Relaxed structures: SrGa2Al6

One point defect at a time was put into SrGa2Al6: Al vacancy (site 3 of 3); Ga vacancy; Al-on-Ga antisite. The perfect cell has 36 atoms. Its lattice was held, and the atoms relaxed.

SrGa2Al6 (P4/mmm), relaxed in r2SCAN:
{"group": "P4/mmm", "cell": {"a": 4.136, "c": 9.837}, "sites": [["Al", "1b", 0, 0, 0.5], ["Al", "1d", 0.5, 0.5, 0.5], ["Al", "4i", 0, 0.5, 0.2985], ["Ga", "2h", 0.5, 0.5, 0.1324], ["Sr", "1a", 0, 0, 0]]}

SrGa2Al6 (P4/mmm), relaxed in PBEsol:
{"group": "P4/mmm", "cell": {"a": 4.132, "c": 9.813}, "sites": [["Al", "1b", 0, 0, 0.5], ["Al", "1d", 0.5, 0.5, 0.5], ["Al", "4i", 0, 0.5, 0.2969], ["Ga", "2h", 0.5, 0.5, 0.13], ["Sr", "1a", 0, 0, 0]]}

A neutral Al vacancy (site 3 of 3) in SrGa2Al6 (P4/mmm), 36-atom cell, relaxed in r2SCAN:
{"group": "Imm2", "cell": {"a": 8.272, "b": 8.272, "c": 19.674}, "sites": [["Al", "2a", 0, 0, 0.1003], ["Al", "2a", 0, 0, 0.5999], ["Al", "2a", 0, 0, 0.8988], ["Al", "2b", 0, 0.5, 0.0978], ["Al", "2b", 0, 0.5, 0.3993], ["Al", "2b", 0, 0.5, 0.599], ["Al", "2b", 0, 0.5, 0.9002], ["Al", "4c", 0.2476, 0, 0.4993], ["Al", "4c", 0.2498, 0.5, 0.4995], ["Al", "4d", 0, 0.245, 0.4969], ["Al", "4d", 0, 0.2474, 0.9998], ["Al", "8e", 0.2494, 0.2508, 0.6001], ["Al", "8e", 0.2499, 0.2475, 0.4005], ["Ga", "4d", 0, 0.2334, 0.322], ["Ga", "4d", 0, 0.2484, 0.6834], ["Ga", "4d", 0, 0.251, 0.1838], ["Ga", "4d", 0, 0.2511, 0.8166], ["Sr", "4c", 0.2463, 0.5, 0.2519], ["Sr", "4c", 0.2496, 0.5, 0.7489]]}

A neutral Al vacancy (site 3 of 3) in SrGa2Al6 (P4/mmm), 36-atom cell, relaxed in PBEsol:
{"group": "Imm2", "cell": {"a": 8.264, "b": 8.264, "c": 19.626}, "sites": [["Al", "2a", 0, 0, 0.1013], ["Al", "2a", 0, 0, 0.601], ["Al", "2a", 0, 0, 0.8979], ["Al", "2b", 0, 0.5, 0.0991], ["Al", "2b", 0, 0.5, 0.3976], ["Al", "2b", 0, 0.5, 0.5999], ["Al", "2b", 0, 0.5, 0.8992], ["Al", "4c", 0.2469, 0, 0.4992], ["Al", "4c", 0.2491, 0.5, 0.4992], ["Al", "4d", 0, 0.244, 0.4965], ["Al", "4d", 0, 0.2472, 0.9999], ["Al", "8e", 0.2496, 0.2509, 0.601], ["Al", "8e", 0.2499, 0.2464, 0.3995], ["Ga", "4d", 0, 0.2276, 0.3212], ["Ga", "4d", 0, 0.2475, 0.6845], ["Ga", "4d", 0, 0.2503, 0.1856], ["Ga", "4d", 0, 0.2508, 0.8154], ["Sr", "4c", 0.2455, 0.5, 0.2523], ["Sr", "4c", 0.2477, 0.5, 0.7481]]}

A neutral Ga vacancy in SrGa2Al6 (P4/mmm), 36-atom cell, relaxed in r2SCAN:
{"group": "I4mm", "cell": {"a": 8.272, "c": 19.674}, "sites": [["Al", "2a", 0, 0, 0.0009], ["Al", "2a", 0, 0, 0.5022], ["Al", "4b", 0, 0.5, 0.4972], ["Al", "8c", 0.2489, 0.2489, 0.9997], ["Al", "8d", 0, 0.2439, 0.4004], ["Al", "8d", 0, 0.2485, 0.8988], ["Al", "8d", 0, 0.249, 0.6022], ["Al", "8d", 0, 0.2536, 0.0989], ["Ga", "2a", 0, 0, 0.179], ["Ga", "2a", 0, 0, 0.6854], ["Ga", "2a", 0, 0, 0.8149], ["Ga", "4b", 0, 0.5, 0.1845], ["Ga", "4b", 0, 0.5, 0.3173], ["Sr", "8c", 0.2429, 0.2429, 0.2512]]}

A neutral Ga vacancy in SrGa2Al6 (P4/mmm), 36-atom cell, relaxed in PBEsol:
{"group": "I4mm", "cell": {"a": 8.264, "c": 19.626}, "sites": [["Al", "2a", 0, 0, 0.0007], ["Al", "2a", 0, 0, 0.5022], ["Al", "4b", 0, 0.5, 0.4971], ["Al", "8c", 0.2492, 0.2492, 0.9997], ["Al", "8d", 0, 0.2424, 0.3985], ["Al", "8d", 0, 0.249, 0.8981], ["Al", "8d", 0, 0.2496, 0.6029], ["Al", "8d", 0, 0.2528, 0.1002], ["Ga", "2a", 0, 0, 0.1823], ["Ga", "2a", 0, 0, 0.686], ["Ga", "2a", 0, 0, 0.8142], ["Ga", "4b", 0, 0.5, 0.1857], ["Ga", "4b", 0, 0.5, 0.3162], ["Sr", "8c", 0.2437, 0.2437, 0.2511]]}

A neutral Al-on-Ga antisite in SrGa2Al6 (P4/mmm), 36-atom cell, relaxed in r2SCAN:
{"group": "I4mm", "cell": {"a": 8.272, "c": 19.674}, "sites": [["Al", "2a", 0, 0, 0.3163], ["Al", "2a", 0, 0, 0.4991], ["Al", "2a", 0, 0, 0.9998], ["Al", "4b", 0, 0.5, 0.0002], ["Al", "8c", 0.2496, 0.2496, 0.0004], ["Al", "8d", 0, 0.2491, 0.101], ["Al", "8d", 0, 0.2502, 0.6004], ["Al", "8d", 0, 0.2503, 0.8994], ["Al", "8d", 0, 0.2515, 0.3996], ["Ga", "2a", 0, 0, 0.1848], ["Ga", "2a", 0, 0, 0.6833], ["Ga", "2a", 0, 0, 0.8165], ["Ga", "4b", 0, 0.5, 0.1836], ["Ga", "4b", 0, 0.5, 0.3158], ["Sr", "8c", 0.2483, 0.2483, 0.7495]]}

A neutral Al-on-Ga antisite in SrGa2Al6 (P4/mmm), 36-atom cell, relaxed in PBEsol:
{"group": "I4mm", "cell": {"a": 8.264, "c": 19.626}, "sites": [["Al", "2a", 0, 0, 0.3153], ["Al", "2a", 0, 0, 0.4994], ["Al", "2a", 0, 0, 0.9997], ["Al", "4b", 0, 0.5, 0.0002], ["Al", "8c", 0.2496, 0.2496, 0.0004], ["Al", "8d", 0, 0.2494, 0.1017], ["Al", "8d", 0, 0.2501, 0.6014], ["Al", "8d", 0, 0.2502, 0.8984], ["Al", "8d", 0, 0.2517, 0.399], ["Ga", "2a", 0, 0, 0.1854], ["Ga", "2a", 0, 0, 0.6846], ["Ga", "2a", 0, 0, 0.8152], ["Ga", "4b", 0, 0.5, 0.1848], ["Ga", "4b", 0, 0.5, 0.3147], ["Sr", "8c", 0.2486, 0.2486, 0.7495]]}
